Crystal record: Ca2ScAgS4 (P2/m)

This crystal was built from Ca2LaAgS4 (P2/m) by replacing La by Sc.

The geometry is from PBEsol (VASP, 500 eV cutoff) under symmetry constraints. Single-point runs followed with the hybrid HSE06 (VASP) and r2SCAN (VASP). Values from the machine-learned potential MACE-MPA-0 follow a separate relaxation.

Computing times, on virtual CPUs of a shared Intel Xeon server
Method | k-points | One run
PBEsol (VASP) | 6×10×6 | 1.8 min on 8 CPUs
r2SCAN (VASP) | 6×10×6 | 11 min on 2 CPUs
rMS-RPBEl (VASP) | 6×10×6 | 8.9 min on 2 CPUs
HSE06 (VASP) | 6×10×6 | 59 min on 16 CPUs
MACE-MPA-0 | n/a | under 1 s on 1 CPU
One run is the wall time to compute the 8-atom cell from scratch, at fixed geometry with those k-points, plus any analysis of its bands, orbitals and charges, which differs between methods. HSE06 (VASP) takes its exact exchange from every second k-point along each axis.

The formation energy's elemental references include the S8 molecule.

The crystal is monoclinic (P2/m). Its primitive cell in POSCAR format:
Ca2ScAgS4
1.0
0 -2.2328 6.3997
3.8718 0 0
0 6.5904 -0.0947
S Ca Ag Sc
4 2 1 1
Direct
0.2693 0 0.7651
0.7307 0 0.2349
0.2582 0.5 0.2307
0.7418 0.5 0.7693
0 0.5 0.5
0.5 0 0.5
0 0 0
0.5 0.5 0

Ca has 6 S at 2.71 to 2.89 Å; Sc has 6 S at 2.59 to 2.63 Å; Ag has 6 S at 2.70 to 2.77 Å.

At 0 K, MACE-MPA-0 finds no imaginary vibration in a supercell of 64 atoms.

Property | Method and value
Band gap (eV) | PBEsol gives 0.33, HSE06 gives 1.38, r2SCAN gives 0.64
Formation energy (eV/atom) | PBEsol gives −1.658, MACE-MPA-0 gives −1.620
Volume per atom (Å³) | PBEsol gives 20.31, MACE-MPA-0 gives 21.32
Bulk modulus (GPa) | MACE-MPA-0 gives 61
Harmonic-mean hole mass (m_e) | r2SCAN gives 0.57

In PBEsol the gap is indirect; the valence edge is mainly S p and Ag d; the conduction edge is mainly Sc d.